Relaxed structures: GeSi3C3Sn

Films of GeSi3C3Sn with (11-20) faces were cut to different thicknesses. Each has the bulk's composition, and bare surfaces. Indices refer to the conventional cell of the ordered crystal (P3m1). The in-plane lattice was held at the bulk's, and all atoms relaxed.

GeSi3C3Sn (P3m1), relaxed in PBE:
{"group": "P3m1", "cell": {"a": 3.382, "c": 11.532}, "sites": [["C", "1a", 0, 0, 0.4816], ["C", "1b", "1/3", "2/3", 0.2683], ["C", "1c", "2/3", "1/3", 0.7483], ["Ge", "1a", 0, 0, 0.013], ["Si", "1a", 0, 0, 0.2221], ["Si", "1b", "1/3", "2/3", 0.4347], ["Si", "1c", "2/3", "1/3", 0.9094], ["Sn", "1a", 0, 0, 0.6745]]}

The (11-20) surface of GeSi3C3Sn (P3m1), 5.1 Å film, relaxed in PBE:
24
Lattice="11.5322 0 0 0 5.8578 0 0 0 16.38" pbc="T T F"
Ge 11.432 2.643 5.844
Sn 3.717 2.904 6.449
C 2.824 4.845 6.448
Si 1.067 4.628 6.585
C 8.375 1.158 6.747
Si 6.605 1.186 6.894
Si 9.283 2.739 6.978
C 5.759 2.774 7.397
Si 9.022 0.112 8.19
Ge 11.409 0.209 8.19
C 2.765 1.951 8.19
Si 0.949 2.324 8.19
C 8.518 4.106 8.19
Si 6.662 4.171 8.19
Sn 3.627 5.826 8.19
C 5.892 5.842 8.19
C 5.759 2.774 8.982
Si 9.283 2.739 9.402
Si 6.605 1.186 9.486
C 8.375 1.158 9.633
Si 1.067 4.628 9.795
Sn 3.717 2.904 9.931
C 2.824 4.845 9.932
Ge 11.432 2.643 10.536

The (11-20) surface of GeSi3C3Sn (P3m1), 6.8 Å film, relaxed in PBE:
32
Lattice="11.5322 0 0 0 5.8578 0 0 0 18.0699" pbc="T T F"
Ge 11.384 2.644 5.591
C 2.736 4.811 6.421
Sn 3.845 3.031 6.472
Si 0.959 4.561 6.498
C 5.911 2.874 6.764
Si 9.266 2.781 6.918
C 8.414 1.176 6.99
Si 6.641 1.267 7.096
Si 0.936 2.168 7.856
C 2.809 1.966 8.053
Si 6.526 3.933 8.147
Sn 3.613 5.827 8.129
Ge 11.482 0.038 8.183
C 8.486 3.972 8.163
C 5.896 5.819 8.22
Si 9.073 5.852 8.25
Si 9.073 2.924 9.82
Si 6.526 1.004 9.923
C 8.486 1.043 9.907
Sn 3.613 2.898 9.941
C 5.896 2.89 9.85
Ge 11.482 2.966 9.887
C 2.809 4.895 10.017
Si 0.936 5.097 10.214
Si 6.641 4.196 10.974
C 8.414 4.105 11.08
Si 9.266 5.709 11.152
C 5.911 5.803 11.305
Sn 3.845 0.102 11.598
Si 0.959 1.633 11.572
C 2.736 1.882 11.649
Ge 11.384 5.573 12.479

The (11-20) surface of GeSi3C3Sn (P3m1), 8.4 Å film, relaxed in PBE:
40
Lattice="11.5322 0 0 0 5.8578 0 0 0 19.7599" pbc="T T F"
Ge 11.362 2.637 5.657
Sn 3.825 2.926 6.248
Si 1.03 4.606 6.365
C 2.787 4.8 6.372
C 5.864 2.885 6.86
C 8.396 1.176 7.005
Si 9.245 2.778 6.999
Si 6.634 1.299 7.14
Si 0.981 2.152 7.856
Ge 11.447 0.044 8.011
C 2.844 1.987 8.027
Sn 3.639 5.836 8.043
Si 6.5 3.919 8.247
Si 9.047 0.005 8.29
C 8.474 3.976 8.294
C 5.893 5.821 8.274
C 8.475 0.941 9.88
Si 6.498 0.976 9.88
Sn 3.67 2.896 9.88
C 5.955 2.939 9.88
Si 9.024 2.911 9.88
Ge 11.47 2.89 9.88
C 2.884 4.913 9.88
Si 1.032 4.996 9.88
Si 9.047 0.005 11.47
Si 6.5 3.919 11.513
C 8.474 3.976 11.466
C 5.893 5.821 11.486
Ge 11.447 0.044 11.749
C 2.844 1.987 11.733
Sn 3.639 5.836 11.717
Si 0.981 2.152 11.904
Si 6.634 1.299 12.62
C 8.396 1.176 12.755
Si 9.245 2.778 12.761
C 5.864 2.885 12.9
Si 1.03 4.606 13.395
C 2.787 4.8 13.388
Sn 3.825 2.926 13.512
Ge 11.362 2.637 14.103
